Computed properties of TaVW2Mo4N8 (C2/m)

TaVW2Mo4N8 was derived from TaWMo2N4 (P2/m; itself made from MoN by substitution) by replacing 50% of the Ta by V in an ordered pattern.

The geometry is from r2SCAN (VASP, 520 eV cutoff) under symmetry constraints. Values from PBEsol (Quantum ESPRESSO) and the machine-learned potential PET-OMat-S follow a separate relaxation.

Computing times, on virtual CPUs of a shared Intel Xeon server
Method | k-points | One run
r2SCAN (VASP) | 7×7×7 | not given
r2SCAN (GPAW) | 7×7×7 | 29 min on 8 CPUs
PBEsol (Quantum ESPRESSO) | 7×7×7 | not given
SCAN (VASP) | 7×7×7 | not given
PET-OMat-S | n/a | under 1 s on 1 CPU
One run is the wall time to compute the 16-atom cell from scratch, at fixed geometry with those k-points, plus any analysis of its bands, orbitals and charges, which differs between methods.

The density of states is a broadened average over interpolated bands, and can be 20% or more from the value at the Fermi level itself.

The crystal is monoclinic (C2/m). Its primitive cell in POSCAR format:
TaVW2Mo4N8
1.0
4.9367 -2.8534 0.0014
-4.9367 -2.8534 -0.0014
-0.0017 2.8534 -5.6699
N Mo V Ta W
8 4 1 1 2
Direct
0.5371 0.2064 0.7435
0.042 0.7169 0.7589
0.4513 0.2901 0.2475
0.9574 0.7962 0.2475
0.0426 0.2038 0.7525
0.5487 0.7099 0.7525
0.4629 0.7936 0.2565
0.958 0.2831 0.2411
0 0.5 0
0.5 0 0
0.7584 0.2584 0.5
0.2416 0.7416 0.5
0 0 0
0.5 0.5 0
0.7553 0.7503 0.5056
0.2447 0.2497 0.4944

Method | Formation energy (eV/atom) | Volume per atom (Å³) | Bulk modulus (GPa) | Density of states within 0.4 eV of E_F (states/eV per atom)
r2SCAN | −0.630 | 9.98 | n/a | 0.44
PBEsol | −0.739 | 9.76 | n/a | 0.45
PET-OMat-S | −0.589 | 10.04 | 343 | n/a

It has no band gap in r2SCAN.

At 0 K, PET-OMat-S finds it unstable, with imaginary vibration at the zone centre (down to 71i cm⁻¹).